Relaxed structures: CaB6

The amount of C in CaB6 was varied, by putting it in place of one B atom in cells of 56, 28 and 14 atoms. In each cell the atoms and the lattice relaxed.

CaB6 (Pm-3m), relaxed in PBE+D3(BJ) (GPAW):
{"group": "Pm-3m", "cell": {"a": 4.116}, "sites": [["B", "6f", 0.2012, 0.5, 0.5], ["Ca", "1a", 0, 0, 0]]}

C substituting for B in CaB6 (Pm-3m), 2.08% C, relaxed in r2SCAN (VASP):
{"group": "P4mm", "cell": {"a": 8.275, "c": 8.21}, "sites": [["B", "1a", 0, 0, 0.0975], ["B", "1a", 0, 0, 0.5869], ["B", "1a", 0, 0, 0.8905], ["B", "1b", 0.5, 0.5, 0.1023], ["B", "1b", 0.5, 0.5, 0.4006], ["B", "1b", 0.5, 0.5, 0.6022], ["B", "1b", 0.5, 0.5, 0.9008], ["B", "2c", 0, 0.5, 0.103], ["B", "2c", 0, 0.5, 0.4019], ["B", "2c", 0, 0.5, 0.6021], ["B", "2c", 0, 0.5, 0.9008], ["B", "4e", 0, 0.1485, 0.2497], ["B", "4e", 0, 0.1497, 0.7408], ["B", "4e", 0, 0.3506, 0.2544], ["B", "4e", 0, 0.3507, 0.7494], ["B", "4f", 0.1491, 0.5, 0.7511], ["B", "4f", 0.1494, 0.5, 0.2522], ["B", "4f", 0.3507, 0.5, 0.7514], ["B", "4f", 0.3507, 0.5, 0.2516], ["C", "1a", 0, 0, 0.3895], ["Ca", "4d", 0.2537, 0.2537, 0.9975], ["Ca", "4d", 0.2583, 0.2583, 0.5053]]}

C substituting for B in CaB6 (Pm-3m), 2.08% C, relaxed in PBEsol (VASP):
{"group": "P4mm", "cell": {"a": 8.257, "c": 8.191}, "sites": [["B", "1a", 0, 0, 0.0968], ["B", "1a", 0, 0, 0.5856], ["B", "1a", 0, 0, 0.89], ["B", "1b", 0.5, 0.5, 0.1024], ["B", "1b", 0.5, 0.5, 0.4009], ["B", "1b", 0.5, 0.5, 0.6022], ["B", "1b", 0.5, 0.5, 0.9011], ["B", "2c", 0, 0.5, 0.1029], ["B", "2c", 0, 0.5, 0.4021], ["B", "2c", 0, 0.5, 0.6021], ["B", "2c", 0, 0.5, 0.9011], ["B", "4e", 0, 0.1486, 0.2495], ["B", "4e", 0, 0.1497, 0.7401], ["B", "4e", 0, 0.3504, 0.2543], ["B", "4e", 0, 0.3505, 0.7495], ["B", "4f", 0.1492, 0.5, 0.7512], ["B", "4f", 0.1495, 0.5, 0.2524], ["B", "4f", 0.3505, 0.5, 0.7516], ["B", "4f", 0.3505, 0.5, 0.2517], ["C", "1a", 0, 0, 0.3888], ["Ca", "4d", 0.2539, 0.2539, 0.9976], ["Ca", "4d", 0.2593, 0.2593, 0.5061]]}

C substituting for B in CaB6 (Pm-3m), 2.08% C, relaxed in PBE+D3(BJ) (GPAW):
{"group": "P4mm", "cell": {"a": 8.231, "c": 8.168}, "sites": [["B", "1a", 0, 0, 0.0969], ["B", "1a", 0, 0, 0.5861], ["B", "1a", 0, 0, 0.8905], ["B", "1b", 0.5, 0.5, 0.1022], ["B", "1b", 0.5, 0.5, 0.4008], ["B", "1b", 0.5, 0.5, 0.6021], ["B", "1b", 0.5, 0.5, 0.9011], ["B", "2c", 0, 0.5, 0.1028], ["B", "2c", 0, 0.5, 0.4021], ["B", "2c", 0, 0.5, 0.602], ["B", "2c", 0, 0.5, 0.9011], ["B", "4e", 0, 0.1487, 0.2495], ["B", "4e", 0, 0.1498, 0.7404], ["B", "4e", 0, 0.3504, 0.2543], ["B", "4e", 0, 0.3505, 0.7495], ["B", "4f", 0.1493, 0.5, 0.7512], ["B", "4f", 0.1496, 0.5, 0.2523], ["B", "4f", 0.3505, 0.5, 0.7515], ["B", "4f", 0.3505, 0.5, 0.2516], ["C", "1a", 0, 0, 0.3894], ["Ca", "4d", 0.2537, 0.2537, 0.9976], ["Ca", "4d", 0.2587, 0.2587, 0.5057]]}

C substituting for B in CaB6 (Pm-3m), 4.17% C, relaxed in r2SCAN (VASP):
{"group": "I4mm", "cell": {"a": 8.268, "c": 8.145}, "sites": [["B", "2a", 0, 0, 0.1615], ["B", "2a", 0, 0, 0.6513], ["B", "2a", 0, 0, 0.8573], ["B", "4b", 0, 0.5, 0.1459], ["B", "4b", 0, 0.5, 0.3463], ["B", "8d", 0, 0.1488, 0.4986], ["B", "8d", 0, 0.1499, 0.0073], ["B", "8d", 0, 0.3504, 0.9983], ["B", "8d", 0, 0.3505, 0.4947], ["C", "2a", 0, 0, 0.3579], ["Ca", "8c", 0.2452, 0.2452, 0.748]]}

C substituting for B in CaB6 (Pm-3m), 4.17% C, relaxed in PBEsol (VASP):
{"group": "I4mm", "cell": {"a": 8.251, "c": 8.125}, "sites": [["B", "2a", 0, 0, 0.1625], ["B", "2a", 0, 0, 0.6518], ["B", "2a", 0, 0, 0.8576], ["B", "4b", 0, 0.5, 0.1459], ["B", "4b", 0, 0.5, 0.3461], ["B", "8d", 0, 0.1489, 0.4987], ["B", "8d", 0, 0.1499, 0.0078], ["B", "8d", 0, 0.3502, 0.998], ["B", "8d", 0, 0.3503, 0.4947], ["C", "2a", 0, 0, 0.3584], ["Ca", "8c", 0.2443, 0.2443, 0.7473]]}

C substituting for B in CaB6 (Pm-3m), 4.17% C, relaxed in PBE+D3(BJ) (GPAW):
{"group": "I4mm", "cell": {"a": 8.226, "c": 8.103}, "sites": [["B", "2a", 0, 0, 0.162], ["B", "2a", 0, 0, 0.6517], ["B", "2a", 0, 0, 0.8572], ["B", "4b", 0, 0.5, 0.1459], ["B", "4b", 0, 0.5, 0.3461], ["B", "8d", 0, 0.149, 0.4987], ["B", "8d", 0, 0.15, 0.0076], ["B", "8d", 0, 0.3502, 0.998], ["B", "8d", 0, 0.3503, 0.4946], ["C", "2a", 0, 0, 0.3579], ["Ca", "8c", 0.2446, 0.2446, 0.7479]]}

C substituting for B in CaB6 (Pm-3m), 8.33% C, relaxed in r2SCAN (VASP):
{"group": "I4mm", "cell": {"a": 5.844, "c": 8.018}, "sites": [["B", "2a", 0, 0, 0.0924], ["B", "2a", 0, 0, 0.3982], ["B", "2a", 0, 0, 0.6009], ["B", "8c", 0.1489, 0.1489, 0.7519], ["B", "8c", 0.1507, 0.1507, 0.249], ["C", "2a", 0, 0, 0.896], ["Ca", "4b", 0, 0.5, 0.0045]]}

C substituting for B in CaB6 (Pm-3m), 8.33% C, relaxed in PBEsol (VASP):
{"group": "I4mm", "cell": {"a": 5.833, "c": 7.998}, "sites": [["B", "2a", 0, 0, 0.0917], ["B", "2a", 0, 0, 0.398], ["B", "2a", 0, 0, 0.6008], ["B", "8c", 0.149, 0.149, 0.752], ["B", "8c", 0.1507, 0.1507, 0.2487], ["C", "2a", 0, 0, 0.8956], ["Ca", "4b", 0, 0.5, 0.0055]]}

C substituting for B in CaB6 (Pm-3m), 8.33% C, relaxed in PBE+D3(BJ) (GPAW):
{"group": "I4mm", "cell": {"a": 5.815, "c": 7.979}, "sites": [["B", "2a", 0, 0, 0.0921], ["B", "2a", 0, 0, 0.3982], ["B", "2a", 0, 0, 0.6007], ["B", "8c", 0.1491, 0.1491, 0.7519], ["B", "8c", 0.1508, 0.1508, 0.2488], ["C", "2a", 0, 0, 0.896], ["Ca", "4b", 0, 0.5, 0.005]]}
